Tetragonal Ru2InSn from first principles

Ru2InSn was modelled from Rh2InSn (P4/mmm) by replacing Rh by Ru.

Method
r2SCAN: meta-GGA DFT (our DFT code), gave the structure
HSE06: hybrid DFT (our DFT code), relaxed for itself

Computing times, on virtual CPUs of a shared AMD EPYC server
Method | k-points | One run
r2SCAN (our DFT code) | 9×9×11 | 33 s on 1 CPU
LAK (VASP) | 9×9×11 | not given
HSE06 (our DFT code) | 7×7×9 | 38 s on 2 CPUs
RPA@r2SCAN (VASP) | n/a | not given
PBEsol+DMFT (w2dynamics) | 16×12×12 | not given
One run is the wall time to compute the 4-atom cell from scratch, at fixed geometry with those k-points, plus any analysis of its bands, orbitals and charges, which differs between methods. The RPA's time for a cell covers about twenty starts of its program, on the primitive cell and several k-meshes, which count as one run. DMFT's k-points and times are for primitive cells, which can have fewer atoms, and one run covers its bands and all the iterations of its loop.

The plasma energy is the unscreened one, from the bands' slopes on the Fermi surface, which was sampled on a fine grid of its own, and not on the k-mesh. It is not the plasmon's energy, which is shifted by transitions between bands. Among metals that have been measured, Drude fits to optical data mostly come within 10% of such values for simple and noble metals. They are up to about 40% lower for transition metals and their compounds, and lower still for strongly correlated ones. The mean over directions is a root mean square. The resistivity is only the part that phonons cause in a perfect, ordered crystal, by the Boltzmann equation with harmonic phonons and no thermal expansion. In tests, half of 74 compounds measured 1.1 to 2 times r2SCAN's value, or 1.2 to 2.1 times PBEsol's, in part from their defects. A quarter measured more, carbides often several times as much, and a few about a third less than was computed. The mean over directions is the inverse of the mean conductivity, and is near a polycrystal's value. HSE06 tends to make a metal's bands too wide and its moments too large, so a GGA is often nearer to measurement.

Structure
The crystal is tetragonal (P4/mmm). Its primitive cell in extended XYZ format, in Å:
4
Lattice="4.5199 0 0 0 4.5199 0 0 0 3.1991" pbc="T T T"
Ru 0 2.26 1.6
Ru 2.26 0 1.6
In 0 0 0
Sn 2.26 2.26 0

Properties
Formation energy (eV/atom): r2SCAN gives −0.075, HSE06 gives −0.211
Volume per atom (Å³): r2SCAN gives 16.34, HSE06 gives 16.12
Resistivity from phonons at 300 K (mean over directions), in μΩ cm: r2SCAN gives 6.1
Drude plasma energy (mean over directions), in eV: r2SCAN gives 5.60

It has no band gap in r2SCAN, and the states at the Fermi level are mainly Ru d. It has none in HSE06 either. Dynamical mean-field theory (PBEsol+DMFT in w2dynamics; U = 4.7 eV and J = 0.62 eV on Ru d) describes the paramagnet at 600 K. Such results depend on U and J. The paramagnet is a Fermi liquid. It has a mass enhancement of 1.2 and no large unscreened d moment.

Stability
At 0 K, r2SCAN finds no imaginary vibration in a supercell of 144 atoms. The RPA's numerical error is about 5 meV per atom in a crystal with a clear gap and 15 in one without, or at times three times that, so it doesn't resolve smaller differences. In RPA@r2SCAN (VASP), at the r2SCAN geometry, this crystal's formation energy from the elements is −0.125 eV/atom.